VTaS4 (P2/c)

VTaS4 was derived from VTaO4 (P2/c) by replacing O by S.

Method
PBEsol: plane-wave DFT, gave the structure
HSE06: hybrid DFT, relaxed for itself
r2SCAN: meta-GGA DFT, relaxed for itself
HISS: hybrid DFT, relaxed for itself

Computing times, on virtual CPUs of a shared AMD EPYC server
Method | k-points | One run
PBEsol | 5×4×5 | 29 s on 1 CPU
r2SCAN | 5×4×5 | 34 s on 1 CPU
HSE06 | 5×4×5 | 58 s on 4 CPUs
HISS | 5×4×5 | 66 s on 4 CPUs
PBEsol+DMFT (w2dynamics) | 6×6×6 | not given
One run is the wall time to compute the 12-atom cell from scratch, at fixed geometry with those k-points, plus any analysis of its bands, orbitals and charges, which differs between methods. DMFT's k-points and times are for primitive cells, which can have fewer atoms, and one run covers its bands and all the iterations of its loop.

The formation energy's elemental references include the S8 molecule. HSE06 tends to make a metal's bands too wide and its moments too large, so a GGA is often nearer to measurement. HISS tends to make a metal's bands too wide and its moments too large, so a GGA is often nearer to measurement. HISS is a doubly range-separated hybrid on PBE, with exact exchange only at middle range. The density of states is a broadened average over interpolated bands, and can be 20% or more from the value at the Fermi level itself. A review of the runs doubts the density of states and band gap from r2SCAN, HSE06 and HISS, as a missing or small moment may come from starting with too little spin, or none.

Structure
data_VTaS4
_symmetry_space_group_name_H-M 'P2/c'
_symmetry_Int_Tables_number 13
_cell_length_a 5.36
_cell_length_b 6.823
_cell_length_c 5.711
_cell_angle_alpha 90
_cell_angle_beta 90.52
_cell_angle_gamma 90
loop_
_atom_site_label
_atom_site_fract_x
_atom_site_fract_y
_atom_site_fract_z
S1 0.2741 0.1303 0.4202
S2 0.2406 0.6186 0.4247
V1 0.5 0.4067 0.25
Ta1 0 0.1025 0.75

Stability
At 0 K, PBEsol finds no imaginary vibration at the zone centre, though r2SCAN finds it unstable, with imaginary vibration at the zone centre (down to 76i cm⁻¹).

Properties
Property | PBEsol | HSE06 | r2SCAN | HISS
Formation energy (eV/atom) | −0.939 | −0.911 | −1.021 | n/a
Volume per atom (Å³) | 17.40 | 18.16 | 18.29 | 18.63
Bulk modulus (GPa) | 90 | n/a | n/a | n/a
Density of states within 0.4 eV of E_F (states/eV per atom) | 0.62 | 0.39 | 0.63 | 0.23
Shear modulus (GPa) | 61 | n/a | n/a | n/a
Debye temperature from elasticity (K) | 416 | n/a | n/a | n/a

It has no band gap in PBEsol, and the states at the Fermi level are mainly V d and Ta d. It has none in HSE06 or HISS either. Dynamical mean-field theory (PBEsol+DMFT in w2dynamics; U = 5.8 eV and J = 0.64 eV on V d; a static U of 3 eV on S p) describes the paramagnet at 600 K. Such results depend on U and J, and some true Mott insulators stay metals. The paramagnet is a Fermi liquid. It has a mass enhancement of 1.5 and unscreened d moments of up to 0.8 μB.